Computed properties of Co11Pd3 (P3m1)

The starting structure is that of Co (P6_3/mmc), with 3/14 of the Co replaced by Pd in one ordered arrangement.

Method
Quantum ESPRESSO relaxed the cell in PBEsol, with GBRV 1.5 ultrasoft PBEsol pseudopotentials, cutoffs of 40 Ry for the orbitals and 320 Ry for the density, and Gaussian smearing of 0.1 eV. A copy was also relaxed with the machine-learned potential MACE-MPA-0.

Computing times, on virtual CPUs of a shared server
Method | k-points | One run
PBEsol (Quantum ESPRESSO) | 14×14×1 | 3.4 min on 16 CPUs
MACE-MPA-0 | n/a | under 1 s on 1 CPU
One run is the wall time to compute the 14-atom cell from scratch, at fixed geometry with those k-points, plus any analysis of its bands, orbitals and charges, which differs between methods.

The density of states is a broadened average over interpolated bands, and can be 20% or more from the value at the Fermi level itself. The spins were started parallel, and another order may lie lower.

Structure
The crystal is trigonal (P3m1). Its primitive cell in POSCAR format:
Co11Pd3
1.0
-1.2782 2.2139 0
-1.2782 -2.2139 0
0 0 28.4547
Co Pd
11 3
Direct
0.3333 0.6667 0.0318
0.6667 0.3333 0.0988
0.6667 0.3333 0.252
0.3333 0.6667 0.3181
0.3333 0.6667 0.4715
0.6667 0.3333 0.5383
0.3333 0.6667 0.6078
0.6667 0.3333 0.6747
0.6667 0.3333 0.8277
0.3333 0.6667 0.8947
0.6667 0.3333 0.9632
0.3333 0.6667 0.1753
0.6667 0.3333 0.3949
0.3333 0.6667 0.7512

Stability
At 0 K, MACE-MPA-0 finds no imaginary vibration at the zone centre. In PBEsol it is unstable against its elements.

Properties
Property | PBEsol | MACE-MPA-0
Formation energy (eV/atom) | 0.076 | 0.071
Spin moment per atom (μB) | 1.41 | n/a
Volume per atom (Å³) | 11.50 | 12.03
Bulk modulus (GPa) | n/a | 192
Density of states within 0.4 eV of E_F (states/eV per atom) | 0.91 | n/a

It has no band gap in PBEsol, and the states at the Fermi level are mainly Co d.